Computed properties of Cd4Zn2SeS3Te2 (C2)

Cd4Zn2SeS3Te2 was built from Cd2ZnS2Te (Imm2; itself made from CdS by substitution) by replacing 25% of the S by Se in an ordered pattern.

We optimised the atoms and lattice with plane-wave HSE06 in our DFT code, keeping the symmetry. We then ran G0W0@PBEsol (VASP) on the result. For comparison we relaxed it with r2SCAN (our DFT code).

Computing times, on virtual CPUs of a shared AMD EPYC server
Method | k-points | One run
HSE06 (our DFT code) | 3×3×3 | 3.1 min on 2 CPUs
r2SCAN (our DFT code) | 4×5×5 | 2.1 min on 2 CPUs
r2SCAN+D4 (our DFT code) | 4×5×5 | 1.8 min on 1 CPU
TASK (VASP) | 4×5×5 | not given
B1WC (VASP) | 3×3×3 | not given
G0W0@PBEsol (VASP) | 2×2×2 | not given
One run is the wall time to compute the 12-atom cell from scratch, at fixed geometry with those k-points, plus any analysis of its bands, orbitals and charges, which differs between methods. Semilocal runs correct the energies, forces and stresses of HSE06 (our DFT code) for a coarse k-mesh, and a single run's time leaves them out.

The G0W0@PBEsol gap is rough, as its basis and k-mesh aren't fully converged. Spin-orbit coupling is left out of the properties listed below, though the crystal holds Te. The formation energy's elemental references include the S8 molecule. The HSE06 k-mesh is coarse, which can put its gap about 0.05 eV off.

The crystal is monoclinic, C2 (No. 5), with a = 6.003 Å, b = 18.052 Å, c = 6.003 Å, β = 90.9°. Its sites are Se 2a (0, 0.9944, 0); S 2b (0, 0.4930, 1/2), 2a (0, 0.3309, 0), 2b (0, 0.8297, 1/2); Zn 4c (0.249, 0.2629, 0.247); Cd 4c (0.258, 0.0763, 0.741), 4c (0.246, 0.4089, 0.744); Te 2a (0, 0.6774, 0), 2b (0, 0.1782, 1/2).

Band gap (eV): HSE06 gives 1.41, G0W0@PBEsol gives 1.14, r2SCAN gives 0.96
Formation energy (eV/atom): HSE06 gives −0.712, r2SCAN gives −0.713
Volume per atom (Å³): HSE06 gives 27.10, r2SCAN gives 26.89
Harmonic-mean electron mass (m_e): r2SCAN gives 0.123

In HSE06 the gap is direct in this ordered cell. Local-orbital PBEsol in the program GPAW disagrees on the band gap, giving 0.44 eV. PBEsol in our DFT code disagrees on the band gap, giving 0.47 eV.

At 0 K, HSE06 finds no imaginary vibration at the zone centre.